Relaxed structures: HfTa2Ge2

In HfTa2Ge2, one Ge atom in 12 was replaced by Ga or Sb. All runs used one cell of 30 atoms, in which the atoms and the lattice relaxed.

Ga substituting for Ge in HfTa2Ge2 (P4/mbm), 1 in 12, relaxed in r2SCAN:
{"group": "Amm2", "cell": {"a": 10.603, "b": 9.843, "c": 9.817}, "sites": [["Ga", "2a", 0, 0, 0.8696], ["Ge", "2a", 0, 0, 0.1275], ["Ge", "4c", 0.3318, 0, 0.8689], ["Ge", "4c", 0.3333, 0, 0.1311], ["Ge", "4d", 0, 0.1312, 0.5004], ["Ge", "8f", 0.3336, 0.1307, 0.5001], ["Hf", "4d", 0, 0.2498, 0.2504], ["Hf", "8f", 0.3333, 0.25, 0.25], ["Ta", "2b", 0.5, 0, 0.333], ["Ta", "2b", 0.5, 0, 0.6678], ["Ta", "4c", 0.1663, 0, 0.3322], ["Ta", "4c", 0.1666, 0, 0.6666], ["Ta", "4e", 0.5, 0.1667, 0.9994], ["Ta", "8f", 0.1672, 0.1686, 0.0008]]}

Ga substituting for Ge in HfTa2Ge2 (P4/mbm), 1 in 12, relaxed in PBEsol:
{"group": "Amm2", "cell": {"a": 10.519, "b": 9.804, "c": 9.78}, "sites": [["Ga", "2a", 0, 0, 0.8692], ["Ge", "2a", 0, 0, 0.128], ["Ge", "4c", 0.3317, 0, 0.8685], ["Ge", "4c", 0.3333, 0, 0.1315], ["Ge", "4d", 0, 0.1316, 0.5004], ["Ge", "8f", 0.3336, 0.1311, 0.5001], ["Hf", "4d", 0, 0.2497, 0.2504], ["Hf", "8f", 0.3333, 0.25, 0.75], ["Ta", "2b", 0.5, 0, 0.3332], ["Ta", "2b", 0.5, 0, 0.6676], ["Ta", "4c", 0.1663, 0, 0.3324], ["Ta", "4c", 0.1666, 0, 0.6664], ["Ta", "4e", 0.5, 0.1665, 0.9994], ["Ta", "8f", 0.1672, 0.1684, 0.0008]]}

Sb substituting for Ge in HfTa2Ge2 (P4/mbm), 1 in 12, relaxed in r2SCAN:
{"group": "Amm2", "cell": {"a": 10.594, "b": 9.908, "c": 9.93}, "sites": [["Ge", "2a", 0, 0, 0.14], ["Ge", "4c", 0.3314, 0, 0.8673], ["Ge", "4c", 0.3342, 0, 0.1332], ["Ge", "4d", 0, 0.1323, 0.4987], ["Ge", "8f", 0.3369, 0.133, 0.4984], ["Hf", "4d", 0, 0.2458, 0.2475], ["Hf", "8f", 0.334, 0.2495, 0.7495], ["Sb", "2a", 0, 0, 0.8652], ["Ta", "2b", 0.5, 0, 0.3332], ["Ta", "2b", 0.5, 0, 0.6659], ["Ta", "4c", 0.169, 0, 0.337], ["Ta", "4c", 0.1715, 0, 0.6545], ["Ta", "4e", 0.5, 0.163, 0.9993], ["Ta", "8f", 0.1698, 0.1691, 0.0074]]}

Sb substituting for Ge in HfTa2Ge2 (P4/mbm), 1 in 12, relaxed in PBEsol:
{"group": "Amm2", "cell": {"a": 10.488, "b": 9.877, "c": 9.907}, "sites": [["Ge", "2a", 0, 0, 0.1402], ["Ge", "4c", 0.3308, 0, 0.8666], ["Ge", "4c", 0.3343, 0, 0.1339], ["Ge", "4d", 0, 0.133, 0.4985], ["Ge", "8f", 0.3371, 0.1337, 0.4984], ["Hf", "4d", 0, 0.2459, 0.2475], ["Hf", "8f", 0.3339, 0.2495, 0.7496], ["Sb", "2a", 0, 0, 0.8645], ["Ta", "2b", 0.5, 0, 0.3339], ["Ta", "2b", 0.5, 0, 0.6654], ["Ta", "4c", 0.1691, 0, 0.3377], ["Ta", "4c", 0.1714, 0, 0.6534], ["Ta", "4e", 0.5, 0.1622, 0.9991], ["Ta", "8f", 0.1698, 0.1684, 0.0077]]}
